Relaxed structures: HfZr2N3

The amount of O in HfZr2N3 was varied, by putting it in place of one N atom (site 1 of 2) in cells of 30 and 12 atoms. In each cell the atoms and the lattice relaxed.

HfZr2N3 (Immm), relaxed in optB88-vdW (CP2K):
{"group": "Immm", "cell": {"a": 3.227, "b": 4.564, "c": 9.714}, "sites": [["Hf", "2d", 0, 0.5, 0], ["N", "2a", 0, 0, 0], ["N", "4i", 0, 0, 0.3408], ["Zr", "4j", 0, 0.5, 0.3311]]}

O substituting for N (site 1 of 2) in HfZr2N3 (Immm), 6.67% O, relaxed in r2SCAN (VASP):
30
Lattice="-4.8416 -2.2841 -4.85 -4.8416 -2.2841 4.85 -6.4481 4.5525 0" pbc="T T T"
N -9.658 -0.008 -3.297
N -6.473 -0.008 -3.297
Zr -6.433 -2.275 -3.217
Zr -9.698 2.259 -3.217
N -8.081 -2.296 -1.569
Zr -11.31 -0.018 -1.644
Zr -8.066 -0.008 -1.61
Zr -4.822 0.002 -1.644
N -8.051 2.281 -1.569
N -4.842 -2.284 -1.515
Hf -6.514 -2.281 -0.059
Hf -9.618 2.265 -0.059
Hf -9.674 -2.282 0.014
N -12.896 0 0.028
N -9.698 0 0.008
N -6.433 -0.016 0.008
N -3.235 -0.016 0.028
Hf -6.458 2.266 0.014
N -8.044 -2.295 1.543
O -4.842 -2.284 1.534
N -8.088 2.28 1.543
Zr -11.295 -0.072 1.641
Zr -8.066 -0.008 1.64
Zr -4.836 0.056 1.641
Zr -6.521 -2.278 3.265
N -9.703 -0.005 3.296
N -6.428 -0.011 3.296
Zr -9.611 2.263 3.265
N -4.842 -2.284 4.814
Hf -8.066 -0.008 4.817

O substituting for N (site 1 of 2) in HfZr2N3 (Immm), 6.67% O, relaxed in PBEsol (VASP):
30
Lattice="-4.8129 -2.2713 -4.8143 -4.8129 -2.2713 4.8143 -6.4075 4.5218 0" pbc="T T T"
N -9.608 -0.013 -3.261
N -6.425 -0.008 -3.261
Zr -6.405 -2.266 -3.198
Zr -9.628 2.245 -3.198
N -8.026 -2.281 -1.564
Zr -11.234 -0.019 -1.622
Zr -8.017 -0.01 -1.597
Zr -4.8 -0.002 -1.622
N -8.007 2.26 -1.564
N -4.813 -2.271 -1.524
Hf -9.617 -2.274 0.005
Hf -6.472 -2.27 -0.049
N -12.821 -0.007 0.015
N -9.638 -0.005 0.009
N -6.395 -0.016 0.009
N -3.213 -0.014 0.015
Hf -9.561 2.25 -0.049
Hf -6.416 2.253 0.005
O -4.813 -2.271 1.526
N -8.007 -2.281 1.55
Zr -11.23 -0.068 1.626
Zr -8.017 -0.01 1.618
Zr -4.803 0.047 1.626
N -8.026 2.26 1.55
Zr -6.465 -2.268 3.239
Zr -9.569 2.247 3.239
N -9.632 -0.011 3.259
N -6.401 -0.01 3.259
N -4.813 -2.271 4.795
Hf -8.017 -0.01 4.794

O substituting for N (site 1 of 2) in HfZr2N3 (Immm), 6.67% O, relaxed in optB88-vdW (CP2K):
30
Lattice="-4.8479 -2.2869 -4.8565 -4.8479 -2.2869 4.8565 -6.457 4.5592 0" pbc="T T T"
N -9.679 -0.007 -3.307
N -6.474 -0.008 -3.307
Zr -6.45 -2.281 -3.219
Zr -9.703 2.267 -3.219
N -8.086 -2.295 -1.559
Zr -11.319 -0.016 -1.644
Zr -8.076 -0.007 -1.621
Zr -4.834 0.001 -1.644
N -8.067 2.281 -1.559
N -4.848 -2.287 -1.517
Hf -6.521 -2.283 -0.056
Hf -9.632 2.269 -0.056
Hf -9.69 -2.285 0.007
N -12.916 0.001 0.019
N -9.709 0 0.011
N -6.444 -0.015 0.011
N -3.237 -0.015 0.019
Hf -6.463 2.271 0.007
N -8.062 -2.296 1.542
O -4.848 -2.287 1.519
N -8.091 2.281 1.542
Zr -8.076 -0.007 1.643
Zr -11.315 -0.064 1.651
Zr -4.838 0.05 1.651
Zr -6.518 -2.282 3.262
N -9.705 -0.008 3.306
N -6.448 -0.007 3.306
Zr -9.635 2.267 3.262
N -4.848 -2.287 4.832
Hf -8.076 -0.007 4.833

O substituting for N (site 1 of 2) in HfZr2N3 (Immm), 16.7% O, relaxed in r2SCAN (VASP):
12
Lattice="3.2325 4.5647 0 3.2229 -4.5579 0 -1.6163 -2.2823 -4.8542" pbc="T T T"
N 1.611 -2.279 -4.82
N 1.616 2.282 -4.841
O 0 0 -3.328
N 3.228 0.003 -3.312
Zr 0.005 -2.363 -3.204
Zr 3.218 -2.195 -3.204
N 1.611 -2.279 -1.569
Zr 1.671 0.012 -1.589
Zr 4.785 -0.005 -1.589
N 1.616 2.282 -1.548
Hf 3.181 -2.291 -0.06
Hf 3.274 2.298 -0.06

O substituting for N (site 1 of 2) in HfZr2N3 (Immm), 16.7% O, relaxed in PBEsol (VASP):
12
Lattice="3.2115 4.5346 0 3.2053 -4.5302 0 -1.6058 -2.2673 -4.8145" pbc="T T T"
N 1.603 -2.265 -4.794
N 1.606 2.267 -4.801
O 0 0 -3.289
N 3.208 0.002 -3.263
Zr 0.005 -2.338 -3.187
Zr 3.2 -2.192 -3.187
N 1.603 -2.265 -1.566
Zr 1.646 0.01 -1.573
Zr 4.771 -0.005 -1.573
N 1.606 2.267 -1.549
Hf 3.166 -2.275 -0.052
Hf 3.251 2.279 -0.052

O substituting for N (site 1 of 2) in HfZr2N3 (Immm), 16.7% O, relaxed in optB88-vdW (CP2K):
12
Lattice="3.2382 4.5696 0 3.2288 -4.563 0 -1.6191 -2.2848 -4.859" pbc="T T T"
N 1.614 -2.281 -4.834
N 1.619 2.285 -4.845
O 0 0 -3.346
N 3.234 0.003 -3.315
Zr 0.003 -2.358 -3.205
Zr 3.226 -2.205 -3.205
N 1.614 -2.281 -1.561
Zr 1.665 0.013 -1.595
Zr 4.802 -0.006 -1.595
N 1.619 2.285 -1.541
Hf 3.189 -2.296 -0.056
Hf 3.278 2.303 -0.056
